Relaxed structures: Mo2TeS3

Sheets with different numbers of (100) layers were taken from layered Mo2TeS3, stacked as in the bulk. Indices refer to the conventional cell of the ordered crystal (Cm). On the hexagonal axes of the simpler crystal in which Te and S aren't told apart, (100) is of the type {0001}. Each sheet stands free in vacuum, and its atoms and in-plane lattice relaxed.

A sheet of Mo2TeS3 (Cm), 1 layer, relaxed in PBE+D3(BJ) (GPAW):
6
Lattice="5.5654 0 0 0 3.2366 0 0 0 16.5014" pbc="T T F"
S 1.864 0 6.494
S 4.66 1.618 6.554
Mo 3.699 0 8.051
Mo 0.977 1.618 8.059
S 1.874 0 9.597
Te 4.659 1.618 9.999

A sheet of Mo2TeS3 (Cm), 2 layers, relaxed in PBE+D3(BJ) (GPAW):
12
Lattice="5.5624 0 0 0 3.2337 0 0 0 22.8362" pbc="T T F"
S 1.866 0 6.475
S 4.664 1.617 6.534
Mo 3.699 0 8.03
Mo 0.983 1.617 8.042
S 1.878 0 9.587
Te 4.659 1.617 9.97
S 3.774 0 12.919
S 1.019 1.617 12.851
Mo 1.897 0 14.423
Mo 4.744 1.617 14.409
S 1 1.617 15.96
Te 3.783 0 16.357
